Relaxed structures: SnSSe

In SnSSe, every S atom was replaced by O or Te. Each began in the structure of SnSSe, and the atoms and the lattice relaxed within its symmetry.

SnOSe (Cm), relaxed in PBEsol (VASP):
{"group": "Cm", "cell": {"a": 11.745, "b": 7.001, "c": 6.876, "beta": 120.26}, "sites": [["O", "2a", 0.0915, 0.5, 0.7752], ["O", "2a", 0.1653, 0, 0.4828], ["O", "4b", 0.3506, 0.1955, 0.8483], ["Se", "2a", 0.1139, 0, 0.919], ["Se", "2a", 0.146, 0.5, 0.359], ["Se", "4b", 0.3771, 0.2761, 0.3704], ["Sn", "2a", 0.3751, 0, 0.6331], ["Sn", "2a", 0.3771, 0, 0.1065], ["Sn", "4b", 0.1378, 0.2447, 0.6435]]}

SnTeSe (Cm), relaxed in PBEsol (VASP):
{"group": "Cm", "cell": {"a": 13.25, "b": 7.881, "c": 7.901, "beta": 122.89}, "sites": [["Se", "2a", 0.3721, 0.5, 0.6138], ["Se", "2a", 0.3818, 0, 0.1405], ["Se", "4b", 0.1257, 0.2546, 0.6219], ["Sn", "2a", 0.1226, 0.5, 0.8628], ["Sn", "2a", 0.126, 0.5, 0.3787], ["Sn", "4b", 0.3806, 0.2455, 0.3845], ["Te", "2a", 0.3624, 0, 0.644], ["Te", "2a", 0.3924, 0.5, 0.1168], ["Te", "4b", 0.115, 0.2244, 0.1153]]}
